Cubic TiPd7 from first principles

This crystal was modelled from TiIr7 (Fm-3m) by replacing Ir by Pd.

How was it computed?
We optimised the atoms and lattice with plane-wave r2SCAN in our DFT code, keeping the symmetry. For comparison we relaxed it with the hybrid HSE06 (our DFT code) and PBEsol (our DFT code).

Computing times, on virtual CPUs of a shared AMD EPYC server
Method | k-points | One run
r2SCAN (our DFT code) | 9×9×9 | 40 s on 1 CPU
PBEsol (our DFT code) | 9×9×9 | 23 s on 1 CPU
r2SCAN+rVV10 (VASP) | 9×9×9 | not given
MS-B86bl (VASP) | 9×9×9 | not given
HSE06 (our DFT code) | 7×7×7 | 46 s on 8 CPUs
One run is the wall time to compute the 8-atom cell from scratch, at fixed geometry with those k-points, plus any analysis of its bands, orbitals and charges, which differs between methods.

The resistivity is only the part that phonons cause in a perfect, ordered crystal, by the Boltzmann equation with harmonic phonons and no thermal expansion. In tests, half of 74 compounds measured 1.1 to 2 times r2SCAN's value, or 1.2 to 2.1 times PBEsol's, in part from their defects. A quarter measured more, carbides often several times as much, and a few about a third less than was computed. HSE06 tends to make a metal's bands too wide and its moments too large, so a GGA is often nearer to measurement.

Where are the atoms?
data_TiPd7
_symmetry_space_group_name_H-M 'Fm-3m'
_symmetry_Int_Tables_number 225
_cell_length_a 7.806
_cell_length_b 7.806
_cell_length_c 7.806
_cell_angle_alpha 90
_cell_angle_beta 90
_cell_angle_gamma 90
loop_
_atom_site_label
_atom_site_fract_x
_atom_site_fract_y
_atom_site_fract_z
Ti1 0 0 0
Pd1 0 0 0.5
Pd2 0 0.25 0.25

What is known of its stability?
At 0 K, r2SCAN finds an imaginary vibration in a supercell of 64 atoms, which may only come from too few k-points, though PBEsol finds no imaginary vibration in a supercell of 64 atoms.

What does the calculation predict?
Method | Formation energy (eV/atom) | Volume per atom (Å³) | Resistivity from phonons at 300 K (mean over directions), in μΩ cm | Bulk modulus (GPa)
r2SCAN | −0.329 | 14.87 | n/a | n/a
HSE06 | −0.408 | 14.85 | n/a | 184
PBEsol | −0.334 | 14.54 | 18.25 | 205

It has no band gap in r2SCAN, and the states at the Fermi level are mainly Pd d. It has none in HSE06 either.